Relaxed structures: ZnSiO3

In ZnSiO3, one Zn atom in 8 was replaced by Mn, Co or Te. All runs used one cell of 40 atoms, in which the atoms and the lattice relaxed.

Mn substituting for Zn in ZnSiO3 (Ibam), 1 in 8, spin-polarized, relaxed in HSE06:
{"group": "C2", "cell": {"a": 10.915, "b": 10.913, "c": 10.909, "beta": 119.7}, "sites": [["Mn", "2a", 0, 0.8722, 0], ["O", "4c", 0.0694, 0.4644, 0.678], ["O", "4c", 0.0712, 0.4616, 0.1782], ["O", "4c", 0.0722, 0.9615, 0.678], ["O", "4c", 0.0761, 0.9595, 0.1864], ["O", "4c", 0.1201, 0.122, 0.8756], ["O", "4c", 0.1245, 0.6287, 0.3707], ["O", "4c", 0.1254, 0.1251, 0.379], ["O", "4c", 0.1264, 0.6241, 0.8782], ["O", "4c", 0.177, 0.2857, 0.0732], ["O", "4c", 0.1773, 0.291, 0.5706], ["O", "4c", 0.1791, 0.7887, 0.5704], ["O", "4c", 0.1877, 0.7877, 0.0749], ["Si", "4c", 0.0001, 0.5458, 0.2483], ["Si", "4c", 0.0028, 0.0432, 0.2538], ["Si", "4c", 0.2452, 0.2037, 0.9986], ["Si", "4c", 0.2499, 0.2073, 0.5021], ["Zn", "2a", 0, 0.3747, 0], ["Zn", "2b", 0, 0.3782, 0.5], ["Zn", "2b", 0, 0.874, 0.5], ["Zn", "4c", 0.246, 0.3758, 0.7492], ["Zn", "4c", 0.2496, 0.3746, 0.2506]]}

Mn substituting for Zn in ZnSiO3 (Ibam), 1 in 8, spin-polarized, relaxed in PBEsol:
{"group": "C2", "cell": {"a": 10.88, "b": 10.928, "c": 10.873, "beta": 119.33}, "sites": [["Mn", "2b", 0, 0.623, 0.5], ["O", "4c", 0.0706, 0.2139, 0.1773], ["O", "4c", 0.072, 0.2111, 0.6774], ["O", "4c", 0.073, 0.7113, 0.1772], ["O", "4c", 0.076, 0.7099, 0.6844], ["O", "4c", 0.1202, 0.8732, 0.3746], ["O", "4c", 0.124, 0.3787, 0.8705], ["O", "4c", 0.1256, 0.8748, 0.8795], ["O", "4c", 0.1268, 0.3733, 0.3787], ["O", "4c", 0.1762, 0.0357, 0.5742], ["O", "4c", 0.177, 0.041, 0.0721], ["O", "4c", 0.1782, 0.5387, 0.0712], ["O", "4c", 0.1853, 0.5385, 0.5744], ["Si", "4c", 0.0002, 0.2953, 0.2518], ["Si", "4c", 0.0025, 0.7935, 0.7538], ["Si", "4c", 0.2455, 0.954, 0.4987], ["Si", "4c", 0.2497, 0.4573, 0.9976], ["Zn", "2a", 0, 0.1276, 0], ["Zn", "2a", 0, 0.6239, 0], ["Zn", "2b", 0, 0.1244, 0.5], ["Zn", "4c", 0.2469, 0.1259, 0.25], ["Zn", "4c", 0.2496, 0.1245, 0.7506]]}

Mn substituting for Zn in ZnSiO3 (Ibam), 1 in 8, spin-polarized, relaxed in r2SCAN:
{"group": "C2", "cell": {"a": 10.89, "b": 10.877, "c": 10.878, "beta": 119.48}, "sites": [["Mn", "2a", 0, 0.8714, 0], ["O", "4c", 0.0698, 0.4651, 0.6775], ["O", "4c", 0.0713, 0.4611, 0.1778], ["O", "4c", 0.0728, 0.9616, 0.6775], ["O", "4c", 0.0762, 0.9588, 0.1863], ["O", "4c", 0.1194, 0.1223, 0.8752], ["O", "4c", 0.1244, 0.6294, 0.3698], ["O", "4c", 0.1259, 0.1246, 0.3796], ["O", "4c", 0.1266, 0.6237, 0.8792], ["O", "4c", 0.1765, 0.2851, 0.0742], ["O", "4c", 0.1767, 0.2914, 0.5709], ["O", "4c", 0.1787, 0.7887, 0.5706], ["O", "4c", 0.1881, 0.7884, 0.0752], ["Si", "4c", 0, 0.546, 0.752], ["Si", "4c", 0.0029, 0.0431, 0.2541], ["Si", "4c", 0.2447, 0.2036, 0.9985], ["Si", "4c", 0.25, 0.7073, 0.4976], ["Zn", "2a", 0, 0.3742, 0], ["Zn", "2b", 0, 0.3786, 0.5], ["Zn", "2b", 0, 0.8737, 0.5], ["Zn", "4c", 0.2458, 0.3762, 0.7492], ["Zn", "4c", 0.2495, 0.3746, 0.2507]]}

Mn substituting for Zn in ZnSiO3 (Ibam), 1 in 8, spin-polarized, relaxed in r2SCAN+rVV10:
{"group": "C2", "cell": {"a": 10.874, "b": 10.824, "c": 10.85, "beta": 119.26}, "sites": [["Mn", "2a", 0, 0.8702, 0], ["O", "4c", 0.0703, 0.4662, 0.677], ["O", "4c", 0.0711, 0.4605, 0.1777], ["O", "4c", 0.0735, 0.9621, 0.6771], ["O", "4c", 0.0758, 0.9579, 0.1861], ["O", "4c", 0.1187, 0.1227, 0.8748], ["O", "4c", 0.1242, 0.63, 0.3687], ["O", "4c", 0.1266, 0.1238, 0.3801], ["O", "4c", 0.1267, 0.6234, 0.8802], ["O", "4c", 0.1762, 0.2915, 0.5709], ["O", "4c", 0.1762, 0.2844, 0.0751], ["O", "4c", 0.1784, 0.7885, 0.5706], ["O", "4c", 0.1888, 0.7891, 0.0757], ["Si", "4c", 0.0003, 0.5463, 0.7524], ["Si", "4c", 0.003, 0.0431, 0.2544], ["Si", "4c", 0.2443, 0.2035, 0.9982], ["Si", "4c", 0.2499, 0.7072, 0.4973], ["Zn", "2a", 0, 0.3736, 0], ["Zn", "2b", 0, 0.379, 0.5], ["Zn", "2b", 0, 0.8735, 0.5], ["Zn", "4c", 0.2457, 0.3768, 0.749], ["Zn", "4c", 0.2494, 0.3748, 0.251]]}

Co substituting for Zn in ZnSiO3 (Ibam), 1 in 8, spin-polarized, relaxed in HSE06:
{"group": "C2", "cell": {"a": 10.88, "b": 10.899, "c": 10.88, "beta": 119.6}, "sites": [["Co", "2b", 0, 0.6252, 0.5], ["O", "4c", 0.0712, 0.2105, 0.6787], ["O", "4c", 0.0713, 0.2129, 0.1786], ["O", "4c", 0.0716, 0.7108, 0.1785], ["O", "4c", 0.0717, 0.7112, 0.6798], ["O", "4c", 0.1246, 0.3749, 0.3764], ["O", "4c", 0.1247, 0.8748, 0.3743], ["O", "4c", 0.1248, 0.8746, 0.8762], ["O", "4c", 0.1254, 0.3757, 0.8735], ["O", "4c", 0.1783, 0.0396, 0.071], ["O", "4c", 0.1784, 0.0375, 0.5716], ["O", "4c", 0.1787, 0.5379, 0.0712], ["O", "4c", 0.1801, 0.5396, 0.5719], ["Si", "4c", 0.0001, 0.794, 0.7509], ["Si", "4c", 0.0002, 0.2946, 0.7494], ["Si", "4c", 0.2495, 0.9556, 0.4994], ["Si", "4c", 0.2497, 0.9559, 0.0006], ["Zn", "2a", 0, 0.1265, 0], ["Zn", "2a", 0, 0.6241, 0], ["Zn", "2b", 0, 0.1243, 0.5], ["Zn", "4c", 0.2495, 0.1258, 0.2497], ["Zn", "4c", 0.2499, 0.1242, 0.7501]]}

Co substituting for Zn in ZnSiO3 (Ibam), 1 in 8, spin-polarized, relaxed in PBEsol:
{"group": "C2", "cell": {"a": 10.841, "b": 10.909, "c": 10.841, "beta": 119.17}, "sites": [["Co", "2b", 0, 0.6255, 0.5], ["O", "4c", 0.0721, 0.7103, 0.1779], ["O", "4c", 0.0721, 0.7117, 0.6775], ["O", "4c", 0.0722, 0.2103, 0.6779], ["O", "4c", 0.0725, 0.2125, 0.1778], ["O", "4c", 0.1244, 0.3749, 0.3762], ["O", "4c", 0.1248, 0.8745, 0.8758], ["O", "4c", 0.1254, 0.8754, 0.3739], ["O", "4c", 0.1255, 0.3753, 0.874], ["O", "4c", 0.1776, 0.0396, 0.0719], ["O", "4c", 0.1777, 0.5378, 0.0723], ["O", "4c", 0.1778, 0.5399, 0.5725], ["O", "4c", 0.1779, 0.0381, 0.5721], ["Si", "4c", 0.0002, 0.2943, 0.7495], ["Si", "4c", 0.0002, 0.7941, 0.2497], ["Si", "4c", 0.2497, 0.4559, 0.5005], ["Si", "4c", 0.2498, 0.9558, 0.0003], ["Zn", "2a", 0, 0.1262, 0], ["Zn", "2a", 0, 0.6241, 0], ["Zn", "2b", 0, 0.1243, 0.5], ["Zn", "4c", 0.2498, 0.6258, 0.7501], ["Zn", "4c", 0.25, 0.6242, 0.2501]]}

Co substituting for Zn in ZnSiO3 (Ibam), 1 in 8, spin-polarized, relaxed in r2SCAN:
{"group": "C2", "cell": {"a": 10.849, "b": 10.862, "c": 10.85, "beta": 119.33}, "sites": [["Co", "2b", 0, 0.625, 0.5], ["O", "4c", 0.0715, 0.2101, 0.6784], ["O", "4c", 0.0718, 0.2133, 0.1781], ["O", "4c", 0.072, 0.7106, 0.1782], ["O", "4c", 0.0722, 0.711, 0.6794], ["O", "4c", 0.1243, 0.375, 0.3767], ["O", "4c", 0.1247, 0.8747, 0.3743], ["O", "4c", 0.1248, 0.8745, 0.8762], ["O", "4c", 0.1257, 0.3758, 0.8733], ["O", "4c", 0.1777, 0.04, 0.071], ["O", "4c", 0.1781, 0.0375, 0.572], ["O", "4c", 0.1782, 0.5377, 0.0717], ["O", "4c", 0.1799, 0.5398, 0.5727], ["Si", "4c", 0.0001, 0.794, 0.7508], ["Si", "4c", 0.0002, 0.2948, 0.7493], ["Si", "4c", 0.2496, 0.9555, 0.4993], ["Si", "4c", 0.2496, 0.9558, 0.0005], ["Zn", "2a", 0, 0.127, 0], ["Zn", "2a", 0, 0.624, 0], ["Zn", "2b", 0, 0.1242, 0.5], ["Zn", "4c", 0.2494, 0.1258, 0.2495], ["Zn", "4c", 0.2499, 0.1241, 0.7501]]}

Co substituting for Zn in ZnSiO3 (Ibam), 1 in 8, spin-polarized, relaxed in r2SCAN+rVV10:
{"group": "C2", "cell": {"a": 10.826, "b": 10.81, "c": 10.827, "beta": 119.11}, "sites": [["Co", "2a", 0, 0.8751, 0], ["O", "4c", 0.0715, 0.4595, 0.1783], ["O", "4c", 0.0722, 0.9609, 0.1792], ["O", "4c", 0.0723, 0.4643, 0.6777], ["O", "4c", 0.0725, 0.9606, 0.6779], ["O", "4c", 0.124, 0.625, 0.8773], ["O", "4c", 0.1247, 0.1249, 0.874], ["O", "4c", 0.1249, 0.1242, 0.3765], ["O", "4c", 0.126, 0.6259, 0.3727], ["O", "4c", 0.1772, 0.2902, 0.571], ["O", "4c", 0.1779, 0.7872, 0.5718], ["O", "4c", 0.1779, 0.287, 0.0724], ["O", "4c", 0.18, 0.7903, 0.0731], ["Si", "4c", 0.0001, 0.044, 0.749], ["Si", "4c", 0.0002, 0.545, 0.2491], ["Si", "4c", 0.2495, 0.2056, 0.5007], ["Si", "4c", 0.2496, 0.2054, 0.9991], ["Zn", "2a", 0, 0.3738, 0], ["Zn", "2b", 0, 0.3776, 0.5], ["Zn", "2b", 0, 0.8738, 0.5], ["Zn", "4c", 0.2493, 0.3761, 0.7493], ["Zn", "4c", 0.2498, 0.3737, 0.2502]]}

Te substituting for Zn in ZnSiO3 (Ibam), 1 in 8, relaxed in HSE06:
{"group": "C2", "cell": {"a": 11.188, "b": 10.245, "c": 11.035, "beta": 119.15}, "sites": [["O", "4c", 0.0857, 0.6587, 0.6735], ["O", "4c", 0.09, 0.852, 0.9168], ["O", "4c", 0.1002, 0.1335, 0.6778], ["O", "4c", 0.104, 0.3272, 0.4386], ["O", "4c", 0.1189, 0.8385, 0.4397], ["O", "4c", 0.1249, 0.682, 0.1804], ["O", "4c", 0.1465, 0.2991, 0.9217], ["O", "4c", 0.1507, 0.2092, 0.2179], ["O", "4c", 0.2251, 0.4933, 0.3558], ["O", "4c", 0.2293, 0.4944, 0.1045], ["O", "4c", 0.2428, 0.0048, 0.1303], ["O", "4c", 0.2446, 0.5116, 0.615], ["Si", "4c", 0.235, 0.5928, 0.7368], ["Si", "4c", 0.2383, 0.4181, 0.4919], ["Si", "4c", 0.2399, 0.9156, 0.0058], ["Si", "4c", 0.2458, 0.5744, 0.2401], ["Te", "2a", 0, 0.2541, 0], ["Zn", "2a", 0, 0.754, 0], ["Zn", "2b", 0, 0.2201, 0.5], ["Zn", "2b", 0, 0.7558, 0.5], ["Zn", "4c", 0.0011, 0.2441, 0.2598], ["Zn", "4c", 0.0175, 0.7588, 0.2577]]}

Te substituting for Zn in ZnSiO3 (Ibam), 1 in 8, relaxed in PBEsol:
{"group": "C2", "cell": {"a": 11.156, "b": 10.189, "c": 11.045, "beta": 119.35}, "sites": [["O", "4c", 0.0803, 0.6589, 0.672], ["O", "4c", 0.0872, 0.8573, 0.9132], ["O", "4c", 0.0973, 0.1261, 0.6773], ["O", "4c", 0.1009, 0.3234, 0.4371], ["O", "4c", 0.1193, 0.8412, 0.4417], ["O", "4c", 0.1279, 0.6901, 0.1804], ["O", "4c", 0.1492, 0.2926, 0.9224], ["O", "4c", 0.1537, 0.2114, 0.22], ["O", "4c", 0.2166, 0.4945, 0.3507], ["O", "4c", 0.2216, 0.4947, 0.0997], ["O", "4c", 0.2402, 0.5125, 0.6117], ["O", "4c", 0.2453, 0.0035, 0.1322], ["Si", "4c", 0.2314, 0.593, 0.7348], ["Si", "4c", 0.2342, 0.4182, 0.4888], ["Si", "4c", 0.2412, 0.915, 0.0064], ["Si", "4c", 0.2436, 0.5748, 0.2379], ["Te", "2a", 0, 0.2515, 0], ["Zn", "2a", 0, 0.7601, 0], ["Zn", "2b", 0, 0.2142, 0.5], ["Zn", "2b", 0, 0.7582, 0.5], ["Zn", "4c", 0.0009, 0.239, 0.2585], ["Zn", "4c", 0.0204, 0.7619, 0.2594]]}

Te substituting for Zn in ZnSiO3 (Ibam), 1 in 8, relaxed in r2SCAN:
{"group": "C2", "cell": {"a": 11.169, "b": 10.069, "c": 11.022, "beta": 119.17}, "sites": [["O", "4c", 0.0811, 0.6657, 0.673], ["O", "4c", 0.0893, 0.8607, 0.9146], ["O", "4c", 0.1002, 0.12, 0.6785], ["O", "4c", 0.1013, 0.3179, 0.4378], ["O", "4c", 0.1223, 0.8462, 0.4437], ["O", "4c", 0.1302, 0.6945, 0.181], ["O", "4c", 0.1502, 0.2888, 0.9232], ["O", "4c", 0.1524, 0.2078, 0.2198], ["O", "4c", 0.2087, 0.4938, 0.3461], ["O", "4c", 0.217, 0.4948, 0.0965], ["O", "4c", 0.2317, 0.5136, 0.6067], ["O", "4c", 0.2486, 0.5023, 0.8637], ["Si", "4c", 0.2281, 0.594, 0.7328], ["Si", "4c", 0.2294, 0.4182, 0.486], ["Si", "4c", 0.2401, 0.574, 0.2357], ["Si", "4c", 0.2438, 0.9146, 0.008], ["Te", "2a", 0, 0.2465, 0], ["Zn", "2a", 0, 0.7627, 0], ["Zn", "2b", 0, 0.2062, 0.5], ["Zn", "2b", 0, 0.7648, 0.5], ["Zn", "4c", 0.001, 0.2352, 0.7417], ["Zn", "4c", 0.0224, 0.768, 0.2601]]}
